Ag3Pd3Sn2 (R3m)

Ag3Pd3Sn2 was built from Ag3Cu3Sn2 (R3m; itself made from Cu3Sn by substitution) by replacing Cu by Pd.

We optimised the atoms and lattice with plane-wave r2SCAN in VASP, keeping the symmetry. For comparison we relaxed it with PBEsol (VASP) and the machine-learned potential PET-MAD-S 1.6.

Computing times, on virtual CPUs of a shared Intel Xeon server
Method | k-points | One run
r2SCAN (VASP) | 9×9×9 | 3.3 min on 8 CPUs
PBEsol (VASP) | 9×9×9 | 4.5 min on 1 CPU
TPSS (VASP) | 9×9×9 | 5.7 min on 6 CPUs
PET-MAD-S 1.6 | n/a | under 1 s on 1 CPU
One run is the wall time to compute the 8-atom cell from scratch, at fixed geometry with those k-points, plus any analysis of its bands, orbitals and charges, which differs between methods.

The density of states is a broadened average over interpolated bands, and can be 20% or more from the value at the Fermi level itself.

data_Ag3Pd3Sn2
_symmetry_space_group_name_H-M 'R3m'
_symmetry_Int_Tables_number 160
_cell_length_a 4.598
_cell_length_b 4.598
_cell_length_c 22.602
_cell_angle_alpha 90
_cell_angle_beta 90
_cell_angle_gamma 120
loop_
_atom_site_label
_atom_site_fract_x
_atom_site_fract_y
_atom_site_fract_z
Pd1 0 0 0.3771
Pd2 0 0 0.6272
Pd3 0 0 0.8728
Ag1 0 0 0.7495
Ag2 0 0 0.1227
Ag3 0 0 0.2505
Sn1 0 0 0.9951
Sn2 0 0 0.5051

Method | Formation energy (eV/atom) | Volume per atom (Å³) | Bulk modulus (GPa) | Density of states at E_F (states/eV per atom)
r2SCAN | −0.269 | 17.24 | n/a | 0.31
PBEsol | −0.311 | 16.73 | n/a | 0.33
PET-MAD-S 1.6 | −0.263 | 17.30 | 113 | n/a

It has no band gap in r2SCAN.

At 0 K, PET-MAD-S 1.6 finds no imaginary vibration in a supercell of 64 atoms.